Relaxed structures: La4Cu2O

Films of La4Cu2O with (100) faces were cut to different thicknesses. Each has the bulk's composition, and bare surfaces. Indices refer to the conventional cell of the ordered crystal (I4/mmm). The in-plane lattice was held at the bulk's, and all atoms relaxed.

La4Cu2O (I4/mmm), relaxed in r2SCAN+rVV10:
{"group": "I4/mmm", "cell": {"a": 4.967, "c": 14.29}, "sites": [["Cu", "4e", 0, 0, 0.3813], ["La", "4c", 0, 0.5, 0], ["La", "4e", 0, 0, 0.19], ["O", "2a", 0, 0, 0]]}

The (100) surface of La4Cu2O (I4/mmm), 4.9 Å film, relaxed in r2SCAN:
14
Lattice="14.3567 0 0 0 4.9923 0 0 0 15.4564" pbc="T T F"
La 7.178 0 5.62
O 7.178 2.496 6.058
La 4.304 2.496 6.416
La 10.053 2.496 6.416
La 0 0 7.058
Cu 1.734 2.496 7.647
Cu 12.623 2.496 7.647
Cu 5.444 0 7.809
Cu 8.912 0 7.809
La 7.178 2.496 8.398
La 2.875 0 9.041
La 11.482 0 9.041
O 0 0 9.398
La 0 2.496 9.836

The (100) surface of La4Cu2O (I4/mmm), 4.9 Å film, relaxed in PBEsol:
14
Lattice="14.2157 0 0 0 4.9137 0 0 0 15.4564" pbc="T T F"
La 7.108 0 5.598
O 7.108 2.457 6.022
La 4.32 2.457 6.455
La 9.896 2.457 6.455
La 0 0 7.084
Cu 1.692 2.457 7.637
Cu 12.524 2.457 7.637
Cu 5.416 0 7.819
Cu 8.799 0 7.819
La 7.108 2.457 8.372
La 2.788 0 9.001
La 11.428 0 9.001
O 0 0 9.434
La 0 2.457 9.858

The (100) surface of La4Cu2O (I4/mmm), 4.9 Å film, relaxed in r2SCAN+rVV10:
14
Lattice="14.2923 0 0 0 4.9665 0 0 0 15.4564" pbc="T T F"
La 7.146 0 5.621
O 7.146 2.483 6.067
La 4.29 2.483 6.416
La 10.002 2.483 6.416
La 0 0 7.04
Cu 1.718 2.483 7.638
Cu 12.574 2.483 7.638
Cu 5.428 0 7.819
Cu 8.864 0 7.819
La 7.146 2.483 8.416
La 2.856 0 9.041
La 11.436 0 9.041
O 0 0 9.39
La 0 2.483 9.835

The (100) surface of La4Cu2O (I4/mmm), 7.4 Å film, relaxed in r2SCAN:
21
Lattice="14.3567 0 0 0 4.9923 0 0 0 17.9128" pbc="T T F"
La 7.178 0 6.295
La 0 0 6.431
O 7.178 2.496 6.463
La 4.489 2.496 6.729
La 9.867 2.496 6.729
Cu 1.703 2.496 6.857
Cu 12.654 2.496 6.857
O 0 0 8.956
La 2.7 0 8.956
Cu 5.615 0 8.956
Cu 8.741 0 8.956
La 11.657 0 8.956
La 0 2.496 8.956
La 7.178 2.496 8.956
Cu 1.703 2.496 11.056
Cu 12.654 2.496 11.056
La 4.489 2.496 11.184
La 9.867 2.496 11.184
O 7.178 2.496 11.449
La 0 0 11.482
La 7.178 0 11.618

The (100) surface of La4Cu2O (I4/mmm), 7.4 Å film, relaxed in PBEsol:
21
Lattice="14.2157 0 0 0 4.9137 0 0 0 17.9128" pbc="T T F"
La 7.108 0 6.292
La 0 0 6.481
O 7.108 2.457 6.47
La 4.518 2.457 6.802
La 9.698 2.457 6.802
Cu 1.72 2.457 6.88
Cu 12.495 2.457 6.88
O 0 0 8.956
La 2.641 0 8.956
Cu 5.559 0 8.956
Cu 8.657 0 8.956
La 11.575 0 8.956
La 0 2.457 8.956
La 7.108 2.457 8.956
Cu 1.72 2.457 11.033
Cu 12.495 2.457 11.033
La 4.518 2.457 11.11
La 9.698 2.457 11.11
La 0 0 11.432
O 7.108 2.457 11.443
La 7.108 0 11.62

The (100) surface of La4Cu2O (I4/mmm), 7.4 Å film, relaxed in r2SCAN+rVV10:
21
Lattice="14.2923 0 0 0 4.9665 0 0 0 17.9128" pbc="T T F"
La 7.146 0 6.284
La 0 0 6.424
O 7.146 2.483 6.466
La 4.468 2.483 6.74
La 9.824 2.483 6.74
Cu 1.691 2.483 6.862
Cu 12.601 2.483 6.862
O 0 0 8.956
La 2.685 0 8.956
Cu 5.592 0 8.956
Cu 8.701 0 8.956
La 11.608 0 8.956
La 0 2.483 8.956
La 7.146 2.483 8.956
Cu 1.691 2.483 11.051
Cu 12.601 2.483 11.051
La 4.468 2.483 11.173
La 9.824 2.483 11.173
O 7.146 2.483 11.447
La 0 0 11.489
La 7.146 0 11.628

The (100) surface of La4Cu2O (I4/mmm), 9.8 Å film, relaxed in r2SCAN:
28
Lattice="14.3567 0 0 0 4.9923 0 0 0 20.3693" pbc="T T F"
La 7.178 0 5.782
O 7.178 2.496 6.059
La 4.299 2.496 6.737
La 10.057 2.496 6.737
La 0 0 6.829
Cu 1.704 2.496 7.421
Cu 12.653 2.496 7.421
Cu 5.505 0 8.241
Cu 8.852 0 8.241
La 7.178 2.496 8.49
O 0 0 9.31
La 2.74 0 9.256
La 11.617 0 9.256
La 0 2.496 9.494
La 7.178 0 10.875
La 4.439 2.496 11.113
O 7.178 2.496 11.06
La 9.918 2.496 11.113
La 0 0 11.88
Cu 1.673 2.496 12.128
Cu 12.683 2.496 12.128
Cu 5.475 0 12.948
Cu 8.882 0 12.948
La 7.178 2.496 13.54
La 2.879 0 13.632
La 11.478 0 13.632
O 0 0 14.311
La 0 2.496 14.587

The (100) surface of La4Cu2O (I4/mmm), 9.8 Å film, relaxed in PBEsol:
28
Lattice="14.2157 0 0 0 4.9137 0 0 0 20.3693" pbc="T T F"
La 7.108 0 5.831
O 7.108 2.457 6.078
La 4.305 2.457 6.824
La 9.911 2.457 6.824
La 0 0 6.877
Cu 1.663 2.457 7.428
Cu 12.553 2.457 7.428
Cu 5.43 0 8.27
Cu 8.786 0 8.27
La 7.108 2.457 8.514
O 0 0 9.318
La 2.682 0 9.284
La 11.534 0 9.284
La 0 2.457 9.537
La 7.108 0 10.832
La 4.426 2.457 11.085
O 7.108 2.457 11.052
La 9.79 2.457 11.085
La 0 0 11.855
Cu 1.678 2.457 12.099
Cu 12.538 2.457 12.099
Cu 5.445 0 12.941
Cu 8.77 0 12.941
La 2.803 0 13.546
La 11.413 0 13.546
La 7.108 2.457 13.492
O 0 0 14.292
La 0 2.457 14.539

The (100) surface of La4Cu2O (I4/mmm), 9.8 Å film, relaxed in r2SCAN+rVV10:
28
Lattice="14.2923 0 0 0 4.9665 0 0 0 20.3693" pbc="T T F"
La 7.146 0 5.782
O 7.146 2.483 6.067
La 4.292 2.483 6.735
La 10 2.483 6.735
La 0 0 6.837
Cu 1.716 2.483 7.457
Cu 12.576 2.483 7.457
Cu 5.485 0 8.25
Cu 8.808 0 8.25
La 7.146 2.483 8.503
O 0 0 9.31
La 2.733 0 9.268
La 11.559 0 9.268
La 0 2.483 9.504
La 7.146 0 10.866
La 4.413 2.483 11.101
O 7.146 2.483 11.059
La 9.879 2.483 11.101
La 0 0 11.866
Cu 1.661 2.483 12.119
Cu 12.631 2.483 12.119
Cu 5.43 0 12.913
Cu 8.862 0 12.913
La 7.146 2.483 13.533
La 2.854 0 13.635
La 11.438 0 13.635
O 0 0 14.302
La 0 2.483 14.587

The (100) surface of La4Cu2O (I4/mmm), 12.3 Å film, relaxed in r2SCAN:
35
Lattice="14.3567 0 0 0 4.9923 0 0 0 22.8257" pbc="T T F"
La 7.178 0 6.138
La 0 0 6.431
O 7.178 2.496 6.376
La 4.515 2.496 6.747
La 9.842 2.496 6.747
Cu 1.755 2.496 6.938
Cu 12.601 2.496 6.938
Cu 5.59 0 8.711
Cu 8.767 0 8.711
O 0 0 8.857
La 7.178 2.496 8.911
La 2.744 0 9.02
La 11.613 0 9.02
La 0 2.496 8.959
La 0 0 11.413
La 7.178 0 11.413
Cu 1.678 2.496 11.413
La 4.393 2.496 11.413
O 7.178 2.496 11.413
La 9.963 2.496 11.413
Cu 12.679 2.496 11.413
La 2.744 0 13.805
La 11.613 0 13.805
La 0 2.496 13.867
La 7.178 2.496 13.915
O 0 0 13.969
Cu 5.59 0 14.115
Cu 8.767 0 14.115
Cu 1.755 2.496 15.888
Cu 12.601 2.496 15.888
La 4.515 2.496 16.078
La 9.842 2.496 16.078
La 0 0 16.395
O 7.178 2.496 16.449
La 7.178 0 16.688

The (100) surface of La4Cu2O (I4/mmm), 12.3 Å film, relaxed in PBEsol:
35
Lattice="14.2157 0 0 0 4.9137 0 0 0 22.8257" pbc="T T F"
La 7.108 0 6.237
O 7.108 2.457 6.42
La 0 0 6.492
Cu 1.723 2.457 6.95
La 4.518 2.457 6.944
La 9.698 2.457 6.944
Cu 12.492 2.457 6.95
Cu 5.495 0 8.768
Cu 8.72 0 8.768
O 0 0 8.879
La 7.108 2.457 8.95
La 0 2.457 9.019
La 2.66 0 9.07
La 11.556 0 9.07
La 0 0 11.413
La 7.108 0 11.413
Cu 1.702 2.457 11.413
La 4.413 2.457 11.413
O 7.108 2.457 11.413
La 9.803 2.457 11.413
Cu 12.514 2.457 11.413
La 2.66 0 13.756
La 11.556 0 13.756
La 0 2.457 13.807
O 0 0 13.947
La 7.108 2.457 13.876
Cu 5.495 0 14.058
Cu 8.72 0 14.058
Cu 1.723 2.457 15.876
La 4.518 2.457 15.882
La 9.698 2.457 15.882
Cu 12.492 2.457 15.876
La 0 0 16.334
O 7.108 2.457 16.406
La 7.108 0 16.588

The (100) surface of La4Cu2O (I4/mmm), 12.3 Å film, relaxed in r2SCAN+rVV10:
35
Lattice="14.2923 0 0 0 4.9665 0 0 0 22.8257" pbc="T T F"
La 7.146 0 6.142
La 0 0 6.442
O 7.146 2.483 6.388
La 4.489 2.483 6.781
La 9.803 2.483 6.781
Cu 1.74 2.483 6.954
Cu 12.552 2.483 6.954
Cu 5.566 0 8.727
Cu 8.726 0 8.727
O 0 0 8.869
La 7.146 2.483 8.916
La 2.729 0 9.043
La 11.563 0 9.043
La 0 2.483 8.978
La 0 0 11.413
La 7.146 0 11.413
Cu 1.679 2.483 11.413
La 4.386 2.483 11.413
O 7.146 2.483 11.413
La 9.907 2.483 11.413
Cu 12.614 2.483 11.413
La 2.729 0 13.783
La 11.563 0 13.783
La 0 2.483 13.848
La 7.146 2.483 13.91
O 0 0 13.957
Cu 5.566 0 14.099
Cu 8.726 0 14.099
Cu 1.74 2.483 15.872
Cu 12.552 2.483 15.872
La 4.489 2.483 16.045
La 9.803 2.483 16.045
La 0 0 16.384
O 7.146 2.483 16.437
La 7.146 0 16.684
